W3SeO12 (Pmm2)

This crystal was built from W3MoO12 (Pmm2; itself made from WO3 by substitution) by replacing Mo by Se.

The geometry is from PBEsol (420 eV cutoff) under symmetry constraints. Single-point runs followed with the hybrid PBE0. Values from the machine-learned potential SevenNet-l3i5 and r2SCAN follow a separate relaxation.

Computing times, on virtual CPUs of a shared Intel Xeon (Granite Rapids) server
Method | k-points | One run
PBEsol | 6×3×8 | 3.6 min on 1 CPU
r2SCAN | 6×3×8 | 2.8 min on 1 CPU
PBE0 | 4×2×5 | 5.9 min on 2 CPUs
SevenNet-l3i5 | n/a | 1.1 s on 1 CPU
One run is the wall time to compute the 16-atom cell from scratch, at fixed geometry with those k-points, plus any analysis of its bands, orbitals and charges, which differs between methods.

A machine-learned potential finds that this structure, once disturbed, distorts and gains at least 27 meV per atom. Spin-orbit coupling is left out of the properties listed below, though the crystal holds W.

data_W3SeO12
_symmetry_space_group_name_H-M 'Pmm2'
_symmetry_Int_Tables_number 25
_cell_length_a 5.207
_cell_length_b 10.418
_cell_length_c 3.941
_cell_angle_alpha 90
_cell_angle_beta 90
_cell_angle_gamma 90
loop_
_atom_site_label
_atom_site_fract_x
_atom_site_fract_y
_atom_site_fract_z
O1 0 0 0.492
O2 0.5 0.2611 0.4849
O3 0.2528 0.1287 0.9883
O4 0 0.5 0.4813
O5 0.2367 0.3835 0.9763
Se1 0 0.5 0.0742
W1 0 0 0.046
W2 0.5 0.2601 0.0391

W has 6 O at 1.76 to 2.18 Å; Se has 5 O at 1.60 to 1.77 Å.

At 0 K, SevenNet-l3i5 finds it unstable, with imaginary vibration at the zone centre (down to 100i cm⁻¹).

Property | Method and value
Band gap (eV) | PBEsol gives 0.74, PBE0 gives 2.88, r2SCAN gives 1.26
Formation energy (eV/atom) | PBEsol gives −1.666, r2SCAN gives −1.723
Volume per atom (Å³) | PBEsol gives 13.36, SevenNet-l3i5 gives 13.94, r2SCAN gives 13.45
Harmonic-mean electron mass (m_e) | PBEsol gives 0.673, r2SCAN gives 0.587

In PBEsol the gap is indirect; the valence edge is mainly O p; the conduction edge is mainly O p and W d.